Relaxed structures: AlBP2

A uniaxial stress strained AlBP2 along [001]. Positive strain is tensile. Indices refer to the conventional cell of the ordered crystal (Pm). The atoms and the rest of the lattice relaxed, so that the only stress is the imposed one.

AlBP2 (Pm), -1% uniaxial strain along [001], relaxed in PBE (GPAW):
{"group": "Pm", "cell": {"a": 6.222, "b": 3.535, "c": 8.759, "beta": 90.41}, "sites": [["Al", "1a", 0.0013, 0, 0.991], ["Al", "1a", 0.3413, 0, 0.3289], ["Al", "1b", 0.824, 0.5, 0.3435], ["B", "1a", 0.6661, 0, 0.6801], ["B", "1b", 0.1697, 0.5, 0.6642], ["B", "1b", 0.5015, 0.5, 0.9823], ["P", "1a", 0.0033, 0, 0.7279], ["P", "1a", 0.3651, 0, 0.0599], ["P", "1a", 0.66, 0, 0.457], ["P", "1b", 0.1686, 0.5, 0.4368], ["P", "1b", 0.5036, 0.5, 0.753], ["P", "1b", 0.7955, 0.5, 0.0753]]}

AlBP2 (Pm), -0.5% uniaxial strain along [001], relaxed in PBE (GPAW):
{"group": "Pm", "cell": {"a": 6.215, "b": 3.532, "c": 8.803, "beta": 90.41}, "sites": [["Al", "1a", 0.0011, 0, 0.9902], ["Al", "1a", 0.3413, 0, 0.3288], ["Al", "1b", 0.8239, 0.5, 0.3435], ["B", "1a", 0.6661, 0, 0.6799], ["B", "1b", 0.1697, 0.5, 0.6641], ["B", "1b", 0.5017, 0.5, 0.9823], ["P", "1a", 0.0033, 0, 0.7279], ["P", "1a", 0.3649, 0, 0.0601], ["P", "1a", 0.6599, 0, 0.4573], ["P", "1b", 0.1687, 0.5, 0.4372], ["P", "1b", 0.5037, 0.5, 0.7532], ["P", "1b", 0.7957, 0.5, 0.0756]]}

AlBP2 (Pm), +0.5% uniaxial strain along [001], relaxed in PBE (GPAW):
{"group": "Pm", "cell": {"a": 6.202, "b": 3.526, "c": 8.891, "beta": 90.4}, "sites": [["Al", "1a", 0.0009, 0, 0.9889], ["Al", "1a", 0.3413, 0, 0.3286], ["Al", "1b", 0.8238, 0.5, 0.3435], ["B", "1a", 0.6661, 0, 0.6793], ["B", "1b", 0.1697, 0.5, 0.6638], ["B", "1b", 0.502, 0.5, 0.9822], ["P", "1a", 0.0031, 0, 0.7278], ["P", "1a", 0.3646, 0, 0.0604], ["P", "1a", 0.6597, 0, 0.4579], ["P", "1b", 0.1688, 0.5, 0.438], ["P", "1b", 0.5037, 0.5, 0.7534], ["P", "1b", 0.7962, 0.5, 0.0763]]}

AlBP2 (Pm), +1% uniaxial strain along [001], relaxed in PBE (GPAW):
{"group": "Pm", "cell": {"a": 6.195, "b": 3.523, "c": 8.936, "beta": 90.4}, "sites": [["Al", "1a", 0.0008, 0, 0.9882], ["Al", "1a", 0.3413, 0, 0.3286], ["Al", "1b", 0.8237, 0.5, 0.3435], ["B", "1a", 0.6661, 0, 0.6791], ["B", "1b", 0.1696, 0.5, 0.6637], ["B", "1b", 0.5021, 0.5, 0.9822], ["P", "1a", 0.0031, 0, 0.7278], ["P", "1a", 0.3645, 0, 0.0606], ["P", "1a", 0.6596, 0, 0.4582], ["P", "1b", 0.1689, 0.5, 0.4384], ["P", "1b", 0.5038, 0.5, 0.7534], ["P", "1b", 0.7965, 0.5, 0.0765]]}

AlBP2 (Pm), +1% uniaxial strain along [001], other dimensions held, relaxed in PBE (GPAW):
{"group": "Pm", "cell": {"a": 6.208, "b": 3.528, "c": 8.936, "beta": 90.4}, "sites": [["Al", "1a", 0.0008, 0, 0.9884], ["Al", "1a", 0.3413, 0, 0.3288], ["Al", "1b", 0.8238, 0.5, 0.3435], ["B", "1a", 0.6661, 0, 0.679], ["B", "1b", 0.1694, 0.5, 0.6636], ["B", "1b", 0.5023, 0.5, 0.9822], ["P", "1a", 0.003, 0, 0.7278], ["P", "1a", 0.3645, 0, 0.0606], ["P", "1a", 0.6597, 0, 0.458], ["P", "1b", 0.1688, 0.5, 0.4383], ["P", "1b", 0.5038, 0.5, 0.7534], ["P", "1b", 0.7965, 0.5, 0.0764]]}
